Relaxed structures: Li2CuClBr2

In Li2CuClBr2, every Li atom was replaced by Na or Au. Each began in the structure of Li2CuClBr2, and the atoms and the lattice relaxed within its symmetry.

Li2CuClBr2 (P3m1), unstable to distortion according to a learned potential, relaxed in LDA (SIESTA):
{"group": "P3m1", "cell": {"a": 3.706, "c": 8.898}, "sites": [["Br", "1a", 0, 0, 0.5059], ["Br", "1c", "2/3", "1/3", 0.1535], ["Cl", "1b", "1/3", "2/3", 0.8379], ["Cu", "1a", 0, 0, 0.9861], ["Li", "1b", "1/3", "2/3", 0.3335], ["Li", "1c", "2/3", "1/3", 0.6831]]}

Na2CuClBr2 (P3m1), unstable to distortion according to a learned potential, relaxed in LDA (SIESTA):
{"group": "P3m1", "cell": {"a": 3.892, "c": 9.484}, "sites": [["Br", "1a", 0, 0, 0.5058], ["Br", "1c", "2/3", "1/3", 0.1329], ["Cl", "1b", "1/3", "2/3", 0.8563], ["Cu", "1a", 0, 0, 0.9893], ["Na", "1b", "1/3", "2/3", 0.3228], ["Na", "1c", "2/3", "1/3", 0.6929]]}

Au2CuClBr2 (P3m1), unstable to distortion according to a learned potential, relaxed in LDA (SIESTA):
{"group": "P3m1", "cell": {"a": 3.587, "c": 10.499}, "sites": [["Au", "1b", "1/3", "2/3", 0.3252], ["Au", "1c", "2/3", "1/3", 0.681], ["Br", "1a", 0, 0, 0.5049], ["Br", "1c", "2/3", "1/3", 0.1368], ["Cl", "1b", "1/3", "2/3", 0.863], ["Cu", "1a", 0, 0, 0.9892]]}
